Relaxed structures: BaBi3

Films of BaBi3 with (311) faces were cut to different thicknesses. Each has the bulk's composition, and bare surfaces. The in-plane lattice was held at the bulk's, and all atoms relaxed.

The (311) surface of BaBi3 (Pm-3m), 4.6 Å film, relaxed in r2SCAN:
12
Lattice="7.281 0 0 -3.6405 12.0741 0 0 0 16.0476" pbc="T T F"
Ba 0 8.933 6.292
Bi 1.737 2.639 6.791
Bi 5.544 2.639 6.791
Bi 3.64 9.009 6.916
Bi 0 5.488 8.024
Ba 3.64 5.488 8.024
Bi -1.82 11.525 8.024
Bi 1.82 11.525 8.024
Bi 3.64 1.968 9.132
Bi -1.737 8.338 9.257
Bi 1.737 8.338 9.257
Ba 0 2.044 9.756

The (311) surface of BaBi3 (Pm-3m), 4.6 Å film, relaxed in PBEsol:
12
Lattice="7.1611 0 0 -3.5806 11.8754 0 0 0 16.0476" pbc="T T F"
Ba 0 8.786 6.258
Bi 1.675 2.6 6.794
Bi 5.486 2.6 6.794
Bi 3.581 8.868 6.863
Bi 0 5.398 8.024
Ba 3.581 5.398 8.024
Bi -1.79 11.336 8.024
Bi 1.79 11.336 8.024
Bi 3.581 1.927 9.185
Bi -1.675 8.195 9.253
Bi 1.675 8.195 9.253
Ba 0 2.01 9.789

The (311) surface of BaBi3 (Pm-3m), 6.1 Å film, relaxed in r2SCAN:
16
Lattice="7.281 0 0 -3.6405 12.0741 0 0 0 17.5714" pbc="T T F"
Bi 1.485 2.847 5.827
Bi 5.796 2.847 5.827
Ba 0 8.774 7.01
Bi 0 5.175 7.413
Bi 3.64 9.306 7.419
Bi 1.689 0.2 7.549
Bi 5.592 0.2 7.549
Ba 3.64 5.131 7.953
Ba 0 2.553 9.618
Bi -1.951 7.483 10.022
Bi 1.951 7.483 10.022
Bi 3.64 2.508 10.158
Bi 3.64 10.452 10.152
Ba 0 10.984 10.561
Bi 2.156 4.837 11.744
Bi 5.125 4.837 11.744

The (311) surface of BaBi3 (Pm-3m), 6.1 Å film, relaxed in PBEsol:
16
Lattice="7.1611 0 0 -3.5806 11.8754 0 0 0 17.5714" pbc="T T F"
Bi 1.494 2.824 6.348
Bi 5.667 2.824 6.348
Ba 0 8.598 6.913
Bi 3.581 9.062 7.447
Bi -1.678 11.835 7.599
Bi 1.678 11.835 7.599
Ba 3.581 5.377 7.883
Bi 0 5.185 8.02
Bi 3.581 2.372 9.551
Ba 0 2.18 9.688
Bi -1.678 7.598 9.972
Bi 1.678 7.598 9.972
Bi 3.581 10.371 10.124
Ba 0 10.834 10.658
Bi 2.087 4.733 11.223
Bi 5.074 4.733 11.223

The (311) surface of BaBi3 (Pm-3m), 7.6 Å film, relaxed in r2SCAN:
20
Lattice="7.281 0 0 -3.6405 12.0741 0 0 0 19.0952" pbc="T T F"
Bi 2.155 2.277 6.477
Bi 5.126 2.277 6.477
Ba 0 8.84 6.537
Bi 3.64 9 6.746
Bi -1.949 11.575 7.857
Bi 1.949 11.575 7.857
Ba 3.64 5.437 7.985
Bi 0 5.675 8.097
Ba 0 2.195 9.548
Bi 3.64 2.195 9.548
Bi -1.82 8.232 9.548
Bi 1.82 8.232 9.548
Bi 3.64 10.79 10.998
Ba 0 11.028 11.11
Bi 1.691 4.889 11.238
Bi 5.59 4.889 11.238
Bi 0 7.465 12.349
Bi 2.155 2.114 12.618
Bi 5.126 2.114 12.618
Ba 3.64 7.625 12.558

The (311) surface of BaBi3 (Pm-3m), 7.6 Å film, relaxed in PBEsol:
20
Lattice="7.1611 0 0 -3.5806 11.8754 0 0 0 19.0952" pbc="T T F"
Bi 2.083 2.328 6.542
Bi 5.078 2.328 6.542
Ba 0 8.63 6.577
Bi 3.581 8.849 6.782
Bi -1.83 11.379 7.905
Bi 1.83 11.379 7.905
Ba 3.581 5.377 8.006
Bi 0 5.496 8.171
Ba 0 2.159 9.548
Bi 3.581 2.159 9.548
Bi -1.79 8.097 9.548
Bi 1.79 8.097 9.548
Bi 3.581 10.698 10.925
Ba 0 10.817 11.089
Bi 1.751 4.814 11.19
Bi 5.41 4.814 11.19
Bi 0 7.345 12.313
Ba 3.581 7.564 12.519
Bi 2.083 1.99 12.553
Bi 5.078 1.99 12.553

The (311) surface of BaBi3 (Pm-3m), 9.1 Å film, relaxed in r2SCAN:
24
Lattice="7.281 0 0 -3.6405 12.0741 0 0 0 20.619" pbc="T T F"
Bi 1.581 2.508 6.516
Bi 5.7 2.508 6.516
Ba 0 8.811 6.552
Bi 3.64 8.929 6.869
Bi -2.017 11.699 7.722
Bi 2.017 11.699 7.722
Ba 3.64 5.344 7.885
Bi 0 5.38 8.055
Bi 3.64 2.03 8.925
Bi -1.888 8.086 9.467
Bi 1.888 8.086 9.467
Ba 0 2.198 9.84
Ba 0 10.974 10.779
Bi 1.888 5.086 11.152
Bi 5.393 5.086 11.152
Bi 3.64 11.142 11.694
Bi 0 7.792 12.564
Ba 3.64 7.827 12.734
Bi 2.017 1.473 12.897
Bi 5.264 1.473 12.897
Bi 3.64 4.243 13.75
Ba 0 4.361 14.067
Bi -1.581 10.664 14.103
Bi 1.581 10.664 14.103

The (311) surface of BaBi3 (Pm-3m), 9.1 Å film, relaxed in PBEsol:
24
Lattice="7.1611 0 0 -3.5806 11.8754 0 0 0 20.619" pbc="T T F"
Bi 1.557 2.553 6.613
Bi 5.604 2.553 6.613
Ba 0 8.714 6.623
Bi 3.581 8.89 6.92
Bi -1.921 11.545 7.849
Bi 1.921 11.545 7.849
Ba 3.581 5.322 7.926
Bi 0 5.321 8.093
Bi 3.581 2.161 9.313
Bi -1.842 8.014 9.527
Bi 1.842 8.014 9.527
Ba 0 2.146 9.826
Ba 0 10.809 10.793
Bi 1.842 4.941 11.092
Bi 5.319 4.941 11.092
Bi 3.581 10.794 11.306
Bi 0 7.634 12.526
Ba 3.581 7.633 12.693
Bi 1.921 1.41 12.77
Bi 5.24 1.41 12.77
Bi 3.581 4.065 13.699
Ba 0 4.241 13.996
Bi -1.557 10.402 14.006
Bi 1.557 10.402 14.006
